Trigonal CoNi2Cu3Sn6 from first principles

CoNi2Cu3Sn6 was derived from CoAu2Cu3Sn6 (P3m1; itself made from SnCu by substitution) by replacing Au by Ni.

Structure relaxed by r2SCAN in the program VASP. Relaxed separately: PBEsol (VASP) and the machine-learned potential MACE-MPA-0.

Computing times, on virtual CPUs of a shared Intel Xeon server
Method | k-points | One run
r2SCAN (VASP) | 8×8×2 | 3.8 min on 6 CPUs
PBEsol (VASP) | 8×8×2 | 1.7 min on 4 CPUs
MACE-MPA-0 | n/a | under 1 s on 1 CPU
One run is the wall time to compute the 12-atom cell from scratch, at fixed geometry with those k-points, plus any analysis of its bands, orbitals and charges, which differs between methods.

The properties listed below are for a state with no moment on Co or Ni. The density of states is a broadened average over interpolated bands, and can be 20% or more from the value at the Fermi level itself.

The crystal is trigonal (P3m1). Its primitive cell in POSCAR format:
CoNi2Cu3Sn6
1.0
4.0076 0 0
-2.0038 3.4707 0
0 0 15.2823
Co Cu Sn Ni
1 3 6 2
Direct
0 0 0.003
0 0 0.3314
0 0 0.6655
0 0 0.8367
0.3333 0.6667 0.0823
0.6667 0.3333 0.2417
0.3333 0.6667 0.4219
0.6667 0.3333 0.5769
0.3333 0.6667 0.7503
0.6667 0.3333 0.9274
0 0 0.1654
0 0 0.4978

Formation energy (eV/atom): r2SCAN gives −0.046, PBEsol gives −0.151, MACE-MPA-0 gives −0.097
Volume per atom (Å³): r2SCAN gives 17.71, PBEsol gives 17.40, MACE-MPA-0 gives 18.30
Bulk modulus (GPa): MACE-MPA-0 gives 90
Density of states within 0.4 eV of E_F (states/eV per atom): r2SCAN gives 0.46, PBEsol gives 0.49

It has no band gap in r2SCAN, and the states at the Fermi level are mainly Co d, Sn p and Ni d.

At 0 K, MACE-MPA-0 finds no imaginary vibration in a supercell of 48 atoms.